Monoclinic Zn2Ge2P3Bi from first principles

This crystal was built from Zn2Ge2P3As (C2) by replacing As by Bi.

How was it computed?
The geometry is from r2SCAN (our DFT code, 500 eV cutoff) under symmetry constraints. Values from the hybrid HSE06 (VASP), PBEsol (our DFT code) and r2SCAN+SOC (our DFT code) follow a separate relaxation.

Computing times, on virtual CPUs of a shared AMD EPYC server
Method | k-points | One run
r2SCAN (our DFT code) | 6×6×6 | 1.8 min on 1 CPU
PBEsol (our DFT code) | 6×6×6 | 70 s on 1 CPU
r2SCAN+SOC (our DFT code) | 6×6×6 | 2.5 min on 2 CPUs
N12-SX (VASP) | 3×3×3 | not given
HSE06 (VASP) | 3×3×3 | not given
One run is the wall time to compute the 8-atom cell from scratch, at fixed geometry with those k-points, plus any analysis of its bands, orbitals and charges, which differs between methods. Semilocal runs correct the energies, forces and stresses of N12-SX (VASP) and HSE06 (VASP) for a coarse k-mesh, and a single run's time leaves them out.

The formation energy's elemental references include orthorhombic P. The HSE06 k-mesh is coarse, which can put its gap about 0.05 eV off.

Where are the atoms?
The crystal is monoclinic (C2). Its primitive cell in fractional coordinates:
a, b, c = 6.839, 6.839, 5.694 Å; α, β, γ = 113.99°, 113.99°, 48.55°
P 0.2374 0.7626 0.5
P 0.9847 0.5169 0.7413
P 0.4831 0.0153 0.2587
Zn 0.1572 0.1232 0.8565
Zn 0.8768 0.8428 0.1435
Ge 0.5995 0.6594 0.3954
Ge 0.3406 0.4005 0.6046
Bi 0.7598 0.2402 0

What does the calculation predict?
Property | r2SCAN | HSE06 | PBEsol | r2SCAN+SOC
Band gap (eV) | 0.76 | 1.17 | 0.42 | 0.54
Formation energy (eV/atom) | −0.123 | −0.114 | −0.062 | −0.115
Volume per atom (Å³) | 22.33 | 22.47 | 22.05 | 22.34
Bulk modulus (GPa) | n/a | n/a | 69 | n/a
Harmonic-mean electron mass (m_e) | 0.084 | 0.102 | 0.059 | 0.092
Harmonic-mean hole mass (m_e) | 0.21 | 0.24 | 0.24 | 0.22
Shear modulus (GPa) | n/a | n/a | 39 | n/a
Debye temperature from elasticity (K) | n/a | n/a | 318 | n/a

In r2SCAN the gap is direct. TM in the program VASP has no result, as its relaxation didn't settle in 14 steps.

What is known of its stability?
At 0 K, r2SCAN finds no imaginary vibration at the zone centre.